Relaxed structures: Cd4MgZnSe5Te

Biaxial strain was applied to Cd4MgZnSe5Te in the (001) plane. Positive strain is tensile. Indices refer to the conventional cell of the ordered crystal (Cm). The atoms and the rest of the lattice relaxed, so that the only stress is the imposed one.

Cd4MgZnSe5Te (Cm), relaxed in N12 (VASP):
{"group": "Cm", "cell": {"a": 15.916, "b": 4.285, "c": 10.238, "beta": 105.65}, "sites": [["Cd", "2a", 0.0607, 0, 0.6141], ["Cd", "2a", 0.1141, 0, 0.2295], ["Cd", "2a", 0.2231, 0.5, 0.9442], ["Cd", "2a", 0.4421, 0, 0.884], ["Mg", "2a", 0.3879, 0, 0.2634], ["Se", "2a", 0.0135, 0.5, 0.152], ["Se", "2a", 0.0704, 0.5, 0.7669], ["Se", "2a", 0.1898, 0, 0.4964], ["Se", "2a", 0.2375, 0, 0.0982], ["Se", "2a", 0.3427, 0.5, 0.8074], ["Te", "2a", 0.396, 0.5, 0.4312], ["Zn", "2a", 0.2741, 0.5, 0.5612]]}

Cd4MgZnSe5Te (Cm), relaxed in r2SCAN+SOC (our DFT code):
{"group": "Cm", "cell": {"a": 15.992, "b": 4.305, "c": 10.286, "beta": 105.63}, "sites": [["Cd", "2a", 0.0613, 0, 0.6144], ["Cd", "2a", 0.1144, 0, 0.2299], ["Cd", "2a", 0.2225, 0.5, 0.944], ["Cd", "2a", 0.4416, 0, 0.8837], ["Mg", "2a", 0.388, 0, 0.2631], ["Se", "2a", 0.0139, 0.5, 0.1515], ["Se", "2a", 0.0701, 0.5, 0.7668], ["Se", "2a", 0.1901, 0, 0.4965], ["Se", "2a", 0.2372, 0, 0.0976], ["Se", "2a", 0.3422, 0.5, 0.8074], ["Te", "2a", 0.3963, 0.5, 0.4319], ["Zn", "2a", 0.2741, 0.5, 0.5613]]}

Cd4MgZnSe5Te (Cm), relaxed in r2SCAN0+SOC (our DFT code):
{"group": "Cm", "cell": {"a": 15.934, "b": 4.289, "c": 10.253, "beta": 105.58}, "sites": [["Cd", "2a", 0.0612, 0, 0.6147], ["Cd", "2a", 0.1142, 0, 0.2295], ["Cd", "2a", 0.2226, 0.5, 0.9443], ["Cd", "2a", 0.4418, 0, 0.8836], ["Mg", "2a", 0.3881, 0, 0.2631], ["Se", "2a", 0.014, 0.5, 0.1513], ["Se", "2a", 0.0703, 0.5, 0.767], ["Se", "2a", 0.1895, 0, 0.4959], ["Se", "2a", 0.2372, 0, 0.0977], ["Se", "2a", 0.3425, 0.5, 0.808], ["Te", "2a", 0.3966, 0.5, 0.4319], ["Zn", "2a", 0.2738, 0.5, 0.5614]]}

Cd4MgZnSe5Te (Cm), relaxed in LDA (CP2K):
{"group": "Cm", "cell": {"a": 15.795, "b": 4.244, "c": 10.147, "beta": 105.88}, "sites": [["Cd", "2a", 0.0614, 0, 0.6141], ["Cd", "2a", 0.1149, 0, 0.2306], ["Cd", "2a", 0.2228, 0.5, 0.9439], ["Cd", "2a", 0.4419, 0, 0.883], ["Mg", "2a", 0.3889, 0, 0.2628], ["Se", "2a", 0.0153, 0.5, 0.1504], ["Se", "2a", 0.07, 0.5, 0.7662], ["Se", "2a", 0.19, 0, 0.4973], ["Se", "2a", 0.236, 0, 0.0966], ["Se", "2a", 0.3422, 0.5, 0.808], ["Te", "2a", 0.3953, 0.5, 0.4335], ["Zn", "2a", 0.2731, 0.5, 0.5619]]}

Cd4MgZnSe5Te (Cm), -1% biaxial strain in the (001) plane, relaxed in HSE06 (our DFT code):
{"group": "Cm", "cell": {"a": 15.858, "b": 4.274, "c": 10.409, "beta": 105.38}, "sites": [["Cd", "2a", 0.0614, 0, 0.6157], ["Cd", "2a", 0.1142, 0, 0.2301], ["Cd", "2a", 0.223, 0.5, 0.9452], ["Cd", "2a", 0.4418, 0, 0.8844], ["Mg", "2a", 0.3883, 0, 0.2641], ["Se", "2a", 0.013, 0.5, 0.1493], ["Se", "2a", 0.0709, 0.5, 0.7678], ["Se", "2a", 0.1886, 0, 0.4939], ["Se", "2a", 0.2378, 0, 0.0986], ["Se", "2a", 0.3416, 0.5, 0.806], ["Te", "2a", 0.3973, 0.5, 0.4322], ["Zn", "2a", 0.2739, 0.5, 0.5611]]}

Cd4MgZnSe5Te (Cm), -1% biaxial strain in the (001) plane, relaxed in PBEsol (our DFT code):
{"group": "Cm", "cell": {"a": 15.725, "b": 4.23, "c": 10.319, "beta": 105.54}, "sites": [["Cd", "2a", 0.0613, 0, 0.6151], ["Cd", "2a", 0.115, 0, 0.2309], ["Cd", "2a", 0.2229, 0.5, 0.9448], ["Cd", "2a", 0.4419, 0, 0.8839], ["Mg", "2a", 0.389, 0, 0.2638], ["Se", "2a", 0.0141, 0.5, 0.1483], ["Se", "2a", 0.0706, 0.5, 0.7673], ["Se", "2a", 0.1888, 0, 0.4946], ["Se", "2a", 0.2372, 0, 0.098], ["Se", "2a", 0.3412, 0.5, 0.8058], ["Te", "2a", 0.3964, 0.5, 0.4339], ["Zn", "2a", 0.2734, 0.5, 0.5619]]}

Cd4MgZnSe5Te (Cm), -1% biaxial strain in the (001) plane, relaxed in r2SCAN (our DFT code):
{"group": "Cm", "cell": {"a": 15.833, "b": 4.263, "c": 10.393, "beta": 105.44}, "sites": [["Cd", "2a", 0.0614, 0, 0.6155], ["Cd", "2a", 0.1147, 0, 0.2308], ["Cd", "2a", 0.223, 0.5, 0.9449], ["Cd", "2a", 0.4415, 0, 0.8842], ["Mg", "2a", 0.3885, 0, 0.264], ["Se", "2a", 0.0131, 0.5, 0.1492], ["Se", "2a", 0.0706, 0.5, 0.768], ["Se", "2a", 0.1892, 0, 0.4947], ["Se", "2a", 0.2379, 0, 0.0987], ["Se", "2a", 0.341, 0.5, 0.8048], ["Te", "2a", 0.3968, 0.5, 0.4325], ["Zn", "2a", 0.2739, 0.5, 0.561]]}

Cd4MgZnSe5Te (Cm), -1% biaxial strain in the (001) plane, relaxed in N12 (VASP):
{"group": "Cm", "cell": {"a": 15.757, "b": 4.242, "c": 10.338, "beta": 105.47}, "sites": [["Cd", "2a", 0.061, 0, 0.6147], ["Cd", "2a", 0.1145, 0, 0.2304], ["Cd", "2a", 0.2229, 0.5, 0.9451], ["Cd", "2a", 0.4419, 0, 0.8843], ["Mg", "2a", 0.3886, 0, 0.264], ["Se", "2a", 0.0129, 0.5, 0.1496], ["Se", "2a", 0.0707, 0.5, 0.7675], ["Se", "2a", 0.1892, 0, 0.4947], ["Se", "2a", 0.2382, 0, 0.0992], ["Se", "2a", 0.3413, 0.5, 0.8056], ["Te", "2a", 0.3966, 0.5, 0.4318], ["Zn", "2a", 0.2742, 0.5, 0.5614]]}

Cd4MgZnSe5Te (Cm), -1% biaxial strain in the (001) plane, relaxed in r2SCAN0+SOC (our DFT code):
{"group": "Cm", "cell": {"a": 15.775, "b": 4.247, "c": 10.357, "beta": 105.39}, "sites": [["Cd", "2a", 0.0613, 0, 0.6158], ["Cd", "2a", 0.1146, 0, 0.2304], ["Cd", "2a", 0.223, 0.5, 0.945], ["Cd", "2a", 0.4417, 0, 0.8843], ["Mg", "2a", 0.3886, 0, 0.2639], ["Se", "2a", 0.0132, 0.5, 0.149], ["Se", "2a", 0.0708, 0.5, 0.7681], ["Se", "2a", 0.1886, 0, 0.4941], ["Se", "2a", 0.2379, 0, 0.0986], ["Se", "2a", 0.3413, 0.5, 0.8055], ["Te", "2a", 0.3971, 0.5, 0.4325], ["Zn", "2a", 0.2737, 0.5, 0.5612]]}

Cd4MgZnSe5Te (Cm), -1% biaxial strain in the (001) plane, relaxed in LDA (CP2K):
{"group": "Cm", "cell": {"a": 15.637, "b": 4.201, "c": 10.253, "beta": 105.7}, "sites": [["Cd", "2a", 0.0615, 0, 0.6151], ["Cd", "2a", 0.1152, 0, 0.2322], ["Cd", "2a", 0.2233, 0.5, 0.9445], ["Cd", "2a", 0.4421, 0, 0.8839], ["Mg", "2a", 0.3889, 0, 0.2627], ["Se", "2a", 0.0145, 0.5, 0.1483], ["Se", "2a", 0.0705, 0.5, 0.7672], ["Se", "2a", 0.1892, 0, 0.4958], ["Se", "2a", 0.2361, 0, 0.0973], ["Se", "2a", 0.3412, 0.5, 0.8057], ["Te", "2a", 0.3959, 0.5, 0.4337], ["Zn", "2a", 0.2733, 0.5, 0.5619]]}

Cd4MgZnSe5Te (Cm), -2% biaxial strain in the (001) plane, relaxed in HSE06 (our DFT code):
{"group": "Cm", "cell": {"a": 15.698, "b": 4.231, "c": 10.51, "beta": 105.2}, "sites": [["Cd", "2a", 0.0614, 0, 0.6167], ["Cd", "2a", 0.1145, 0, 0.231], ["Cd", "2a", 0.2235, 0.5, 0.9459], ["Cd", "2a", 0.4418, 0, 0.885], ["Mg", "2a", 0.3888, 0, 0.2647], ["Se", "2a", 0.0123, 0.5, 0.1471], ["Se", "2a", 0.0714, 0.5, 0.7688], ["Se", "2a", 0.1876, 0, 0.4922], ["Se", "2a", 0.2383, 0, 0.0995], ["Se", "2a", 0.3405, 0.5, 0.8037], ["Te", "2a", 0.3978, 0.5, 0.4327], ["Zn", "2a", 0.2738, 0.5, 0.561]]}

Cd4MgZnSe5Te (Cm), -2% biaxial strain in the (001) plane, relaxed in PBEsol (our DFT code):
{"group": "Cm", "cell": {"a": 15.566, "b": 4.187, "c": 10.425, "beta": 105.36}, "sites": [["Cd", "2a", 0.0614, 0, 0.6161], ["Cd", "2a", 0.1153, 0, 0.2316], ["Cd", "2a", 0.2234, 0.5, 0.9457], ["Cd", "2a", 0.4418, 0, 0.8844], ["Mg", "2a", 0.3897, 0, 0.2647], ["Se", "2a", 0.0133, 0.5, 0.1459], ["Se", "2a", 0.0711, 0.5, 0.7684], ["Se", "2a", 0.1878, 0, 0.4926], ["Se", "2a", 0.2379, 0, 0.099], ["Se", "2a", 0.3399, 0.5, 0.8034], ["Te", "2a", 0.3969, 0.5, 0.4346], ["Zn", "2a", 0.2733, 0.5, 0.5618]]}

Cd4MgZnSe5Te (Cm), -2% biaxial strain in the (001) plane, relaxed in r2SCAN (our DFT code):
{"group": "Cm", "cell": {"a": 15.674, "b": 4.22, "c": 10.498, "beta": 105.26}, "sites": [["Cd", "2a", 0.0616, 0, 0.6167], ["Cd", "2a", 0.1151, 0, 0.2317], ["Cd", "2a", 0.2235, 0.5, 0.9455], ["Cd", "2a", 0.4414, 0, 0.8851], ["Mg", "2a", 0.3891, 0, 0.2647], ["Se", "2a", 0.0123, 0.5, 0.147], ["Se", "2a", 0.071, 0.5, 0.7692], ["Se", "2a", 0.1882, 0, 0.4929], ["Se", "2a", 0.2385, 0, 0.0995], ["Se", "2a", 0.3398, 0.5, 0.8023], ["Te", "2a", 0.3974, 0.5, 0.4331], ["Zn", "2a", 0.2738, 0.5, 0.5607]]}

Cd4MgZnSe5Te (Cm), -2% biaxial strain in the (001) plane, relaxed in N12 (VASP):
{"group": "Cm", "cell": {"a": 15.597, "b": 4.199, "c": 10.438, "beta": 105.29}, "sites": [["Cd", "2a", 0.0609, 0, 0.6158], ["Cd", "2a", 0.1148, 0, 0.2312], ["Cd", "2a", 0.2234, 0.5, 0.9461], ["Cd", "2a", 0.4417, 0, 0.8846], ["Mg", "2a", 0.3894, 0, 0.2647], ["Se", "2a", 0.0122, 0.5, 0.1472], ["Se", "2a", 0.0713, 0.5, 0.7687], ["Se", "2a", 0.1881, 0, 0.4929], ["Se", "2a", 0.2389, 0, 0.1003], ["Se", "2a", 0.34, 0.5, 0.8032], ["Te", "2a", 0.397, 0.5, 0.4324], ["Zn", "2a", 0.2739, 0.5, 0.5612]]}

Cd4MgZnSe5Te (Cm), -2% biaxial strain in the (001) plane, relaxed in r2SCAN0+SOC (our DFT code):
{"group": "Cm", "cell": {"a": 15.616, "b": 4.204, "c": 10.46, "beta": 105.21}, "sites": [["Cd", "2a", 0.0614, 0, 0.6168], ["Cd", "2a", 0.115, 0, 0.2314], ["Cd", "2a", 0.2235, 0.5, 0.9456], ["Cd", "2a", 0.4416, 0, 0.8851], ["Mg", "2a", 0.3891, 0, 0.2645], ["Se", "2a", 0.0125, 0.5, 0.1469], ["Se", "2a", 0.0712, 0.5, 0.7691], ["Se", "2a", 0.1876, 0, 0.4924], ["Se", "2a", 0.2385, 0, 0.0994], ["Se", "2a", 0.3402, 0.5, 0.8031], ["Te", "2a", 0.3976, 0.5, 0.433], ["Zn", "2a", 0.2736, 0.5, 0.561]]}

Cd4MgZnSe5Te (Cm), -2% biaxial strain in the (001) plane, relaxed in LDA (CP2K):
{"group": "Cm", "cell": {"a": 15.479, "b": 4.158, "c": 10.36, "beta": 105.53}, "sites": [["Cd", "2a", 0.0617, 0, 0.6161], ["Cd", "2a", 0.1154, 0, 0.2332], ["Cd", "2a", 0.2241, 0.5, 0.9451], ["Cd", "2a", 0.4423, 0, 0.8847], ["Mg", "2a", 0.389, 0, 0.2632], ["Se", "2a", 0.0135, 0.5, 0.1462], ["Se", "2a", 0.0711, 0.5, 0.7683], ["Se", "2a", 0.1883, 0, 0.494], ["Se", "2a", 0.2364, 0, 0.098], ["Se", "2a", 0.3403, 0.5, 0.8033], ["Te", "2a", 0.3964, 0.5, 0.4342], ["Zn", "2a", 0.2734, 0.5, 0.5618]]}

Cd4MgZnSe5Te (Cm), -3% biaxial strain in the (001) plane, relaxed in HSE06 (our DFT code):
{"group": "Cm", "cell": {"a": 15.538, "b": 4.188, "c": 10.611, "beta": 105.03}, "sites": [["Cd", "2a", 0.0614, 0, 0.6175], ["Cd", "2a", 0.1149, 0, 0.232], ["Cd", "2a", 0.2239, 0.5, 0.9464], ["Cd", "2a", 0.4418, 0, 0.8858], ["Mg", "2a", 0.3893, 0, 0.2652], ["Se", "2a", 0.0116, 0.5, 0.1452], ["Se", "2a", 0.0717, 0.5, 0.7697], ["Se", "2a", 0.1867, 0, 0.4906], ["Se", "2a", 0.2389, 0, 0.1002], ["Se", "2a", 0.3394, 0.5, 0.8016], ["Te", "2a", 0.3983, 0.5, 0.4331], ["Zn", "2a", 0.2738, 0.5, 0.5609]]}

Cd4MgZnSe5Te (Cm), -3% biaxial strain in the (001) plane, relaxed in PBEsol (our DFT code):
{"group": "Cm", "cell": {"a": 15.407, "b": 4.144, "c": 10.531, "beta": 105.19}, "sites": [["Cd", "2a", 0.0615, 0, 0.6176], ["Cd", "2a", 0.1156, 0, 0.2324], ["Cd", "2a", 0.2242, 0.5, 0.9465], ["Cd", "2a", 0.4416, 0, 0.885], ["Mg", "2a", 0.3904, 0, 0.2655], ["Se", "2a", 0.0124, 0.5, 0.1436], ["Se", "2a", 0.0717, 0.5, 0.7699], ["Se", "2a", 0.1865, 0, 0.4908], ["Se", "2a", 0.2386, 0, 0.1], ["Se", "2a", 0.3386, 0.5, 0.8007], ["Te", "2a", 0.3975, 0.5, 0.4352], ["Zn", "2a", 0.273, 0.5, 0.5612]]}

Cd4MgZnSe5Te (Cm), -3% biaxial strain in the (001) plane, relaxed in r2SCAN (our DFT code):
{"group": "Cm", "cell": {"a": 15.514, "b": 4.177, "c": 10.602, "beta": 105.1}, "sites": [["Cd", "2a", 0.0616, 0, 0.6178], ["Cd", "2a", 0.1156, 0, 0.2327], ["Cd", "2a", 0.224, 0.5, 0.9461], ["Cd", "2a", 0.4413, 0, 0.8859], ["Mg", "2a", 0.3896, 0, 0.2652], ["Se", "2a", 0.0117, 0.5, 0.145], ["Se", "2a", 0.0714, 0.5, 0.7702], ["Se", "2a", 0.1871, 0, 0.4913], ["Se", "2a", 0.2391, 0, 0.1003], ["Se", "2a", 0.3386, 0.5, 0.8], ["Te", "2a", 0.3979, 0.5, 0.4335], ["Zn", "2a", 0.2738, 0.5, 0.5605]]}

Cd4MgZnSe5Te (Cm), -3% biaxial strain in the (001) plane, relaxed in N12 (VASP):
{"group": "Cm", "cell": {"a": 15.438, "b": 4.156, "c": 10.539, "beta": 105.15}, "sites": [["Cd", "2a", 0.061, 0, 0.6166], ["Cd", "2a", 0.1148, 0, 0.2327], ["Cd", "2a", 0.2244, 0.5, 0.9464], ["Cd", "2a", 0.4422, 0, 0.8855], ["Mg", "2a", 0.3891, 0, 0.2649], ["Se", "2a", 0.0111, 0.5, 0.1456], ["Se", "2a", 0.072, 0.5, 0.7695], ["Se", "2a", 0.1873, 0, 0.4916], ["Se", "2a", 0.2387, 0, 0.1008], ["Se", "2a", 0.3394, 0.5, 0.8011], ["Te", "2a", 0.3976, 0.5, 0.4327], ["Zn", "2a", 0.2741, 0.5, 0.5609]]}

Cd4MgZnSe5Te (Cm), -3% biaxial strain in the (001) plane, relaxed in r2SCAN+SOC (our DFT code):
{"group": "Cm", "cell": {"a": 15.512, "b": 4.176, "c": 10.601, "beta": 105.1}, "sites": [["Cd", "2a", 0.0615, 0, 0.6177], ["Cd", "2a", 0.1156, 0, 0.2327], ["Cd", "2a", 0.224, 0.5, 0.946], ["Cd", "2a", 0.4413, 0, 0.886], ["Mg", "2a", 0.3896, 0, 0.2651], ["Se", "2a", 0.0117, 0.5, 0.145], ["Se", "2a", 0.0714, 0.5, 0.7702], ["Se", "2a", 0.1871, 0, 0.4913], ["Se", "2a", 0.239, 0, 0.1002], ["Se", "2a", 0.3386, 0.5, 0.8001], ["Te", "2a", 0.3979, 0.5, 0.4335], ["Zn", "2a", 0.2737, 0.5, 0.5606]]}

Cd4MgZnSe5Te (Cm), -3% biaxial strain in the (001) plane, relaxed in r2SCAN0+SOC (our DFT code):
{"group": "Cm", "cell": {"a": 15.456, "b": 4.161, "c": 10.563, "beta": 105.05}, "sites": [["Cd", "2a", 0.0614, 0, 0.6177], ["Cd", "2a", 0.1155, 0, 0.2324], ["Cd", "2a", 0.2239, 0.5, 0.9461], ["Cd", "2a", 0.4416, 0, 0.8861], ["Mg", "2a", 0.3896, 0, 0.265], ["Se", "2a", 0.0118, 0.5, 0.1449], ["Se", "2a", 0.0716, 0.5, 0.77], ["Se", "2a", 0.1866, 0, 0.4908], ["Se", "2a", 0.239, 0, 0.1001], ["Se", "2a", 0.339, 0.5, 0.8009], ["Te", "2a", 0.3981, 0.5, 0.4333], ["Zn", "2a", 0.2736, 0.5, 0.5609]]}

Cd4MgZnSe5Te (Cm), -3% biaxial strain in the (001) plane, relaxed in LDA (CP2K):
{"group": "Cm", "cell": {"a": 15.322, "b": 4.116, "c": 10.465, "beta": 105.39}, "sites": [["Cd", "2a", 0.0619, 0, 0.6175], ["Cd", "2a", 0.1157, 0, 0.2332], ["Cd", "2a", 0.2248, 0.5, 0.9463], ["Cd", "2a", 0.4419, 0, 0.8848], ["Mg", "2a", 0.3903, 0, 0.2651], ["Se", "2a", 0.0126, 0.5, 0.1435], ["Se", "2a", 0.0717, 0.5, 0.7698], ["Se", "2a", 0.1868, 0, 0.4916], ["Se", "2a", 0.2376, 0, 0.0995], ["Se", "2a", 0.3387, 0.5, 0.8005], ["Te", "2a", 0.3969, 0.5, 0.4352], ["Zn", "2a", 0.2728, 0.5, 0.5613]]}

Cd4MgZnSe5Te (Cm), -3% biaxial strain in the (001) plane, other dimensions held, relaxed in HSE06 (our DFT code):
{"group": "Cm", "cell": {"a": 15.538, "b": 4.188, "c": 10.285, "beta": 105.12}, "sites": [["Cd", "2a", 0.061, 0, 0.6159], ["Cd", "2a", 0.1145, 0, 0.2315], ["Cd", "2a", 0.2234, 0.5, 0.946], ["Cd", "2a", 0.4413, 0, 0.885], ["Mg", "2a", 0.3892, 0, 0.264], ["Se", "2a", 0.013, 0.5, 0.1476], ["Se", "2a", 0.0711, 0.5, 0.7688], ["Se", "2a", 0.1883, 0, 0.493], ["Se", "2a", 0.2385, 0, 0.0999], ["Se", "2a", 0.3407, 0.5, 0.804], ["Te", "2a", 0.3974, 0.5, 0.432], ["Zn", "2a", 0.2733, 0.5, 0.5605]]}

Cd4MgZnSe5Te (Cm), -3% biaxial strain in the (001) plane, other dimensions held, relaxed in PBEsol (our DFT code):
{"group": "Cm", "cell": {"a": 15.407, "b": 4.144, "c": 10.188, "beta": 105.27}, "sites": [["Cd", "2a", 0.0605, 0, 0.6153], ["Cd", "2a", 0.1156, 0, 0.2323], ["Cd", "2a", 0.2233, 0.5, 0.9459], ["Cd", "2a", 0.4411, 0, 0.8842], ["Mg", "2a", 0.3906, 0, 0.2637], ["Se", "2a", 0.0145, 0.5, 0.1464], ["Se", "2a", 0.0708, 0.5, 0.7685], ["Se", "2a", 0.1883, 0, 0.494], ["Se", "2a", 0.2384, 0, 0.0998], ["Se", "2a", 0.3401, 0.5, 0.8037], ["Te", "2a", 0.3961, 0.5, 0.4333], ["Zn", "2a", 0.2725, 0.5, 0.5611]]}

Cd4MgZnSe5Te (Cm), -3% biaxial strain in the (001) plane, other dimensions held, relaxed in r2SCAN (our DFT code):
{"group": "Cm", "cell": {"a": 15.514, "b": 4.177, "c": 10.266, "beta": 105.18}, "sites": [["Cd", "2a", 0.061, 0, 0.6159], ["Cd", "2a", 0.1153, 0, 0.2322], ["Cd", "2a", 0.2233, 0.5, 0.9457], ["Cd", "2a", 0.4408, 0, 0.885], ["Mg", "2a", 0.3897, 0, 0.2639], ["Se", "2a", 0.0133, 0.5, 0.1476], ["Se", "2a", 0.0707, 0.5, 0.7691], ["Se", "2a", 0.1888, 0, 0.494], ["Se", "2a", 0.2388, 0, 0.1], ["Se", "2a", 0.34, 0.5, 0.8027], ["Te", "2a", 0.3969, 0.5, 0.4322], ["Zn", "2a", 0.2733, 0.5, 0.5602]]}

Cd4MgZnSe5Te (Cm), -3% biaxial strain in the (001) plane, other dimensions held, relaxed in N12 (VASP):
{"group": "Cm", "cell": {"a": 15.438, "b": 4.156, "c": 10.215, "beta": 105.2}, "sites": [["Cd", "2a", 0.0602, 0, 0.6151], ["Cd", "2a", 0.115, 0, 0.2316], ["Cd", "2a", 0.2235, 0.5, 0.9463], ["Cd", "2a", 0.4413, 0, 0.8846], ["Mg", "2a", 0.39, 0, 0.2642], ["Se", "2a", 0.0131, 0.5, 0.1477], ["Se", "2a", 0.0711, 0.5, 0.7687], ["Se", "2a", 0.1884, 0, 0.4938], ["Se", "2a", 0.2393, 0, 0.1009], ["Se", "2a", 0.3403, 0.5, 0.8034], ["Te", "2a", 0.3963, 0.5, 0.4315], ["Zn", "2a", 0.2731, 0.5, 0.5606]]}

Cd4MgZnSe5Te (Cm), -3% biaxial strain in the (001) plane, other dimensions held, relaxed in r2SCAN0+SOC (our DFT code):
{"group": "Cm", "cell": {"a": 15.456, "b": 4.161, "c": 10.231, "beta": 105.13}, "sites": [["Cd", "2a", 0.0609, 0, 0.6161], ["Cd", "2a", 0.115, 0, 0.2317], ["Cd", "2a", 0.2234, 0.5, 0.9458], ["Cd", "2a", 0.441, 0, 0.885], ["Mg", "2a", 0.3896, 0, 0.2639], ["Se", "2a", 0.0133, 0.5, 0.1474], ["Se", "2a", 0.0709, 0.5, 0.7691], ["Se", "2a", 0.1882, 0, 0.4933], ["Se", "2a", 0.2388, 0, 0.1], ["Se", "2a", 0.3403, 0.5, 0.8034], ["Te", "2a", 0.3972, 0.5, 0.4322], ["Zn", "2a", 0.2731, 0.5, 0.5604]]}

Cd4MgZnSe5Te (Cm), -3% biaxial strain in the (001) plane, other dimensions held, relaxed in LDA (CP2K):
{"group": "Cm", "cell": {"a": 15.321, "b": 4.116, "c": 10.125, "beta": 105.43}, "sites": [["Cd", "2a", 0.0606, 0, 0.6153], ["Cd", "2a", 0.1158, 0, 0.2333], ["Cd", "2a", 0.2238, 0.5, 0.9458], ["Cd", "2a", 0.4412, 0, 0.8839], ["Mg", "2a", 0.3908, 0, 0.2631], ["Se", "2a", 0.0148, 0.5, 0.1462], ["Se", "2a", 0.0708, 0.5, 0.7686], ["Se", "2a", 0.1884, 0, 0.495], ["Se", "2a", 0.2376, 0, 0.0994], ["Se", "2a", 0.3401, 0.5, 0.8035], ["Te", "2a", 0.3955, 0.5, 0.4331], ["Zn", "2a", 0.2723, 0.5, 0.561]]}
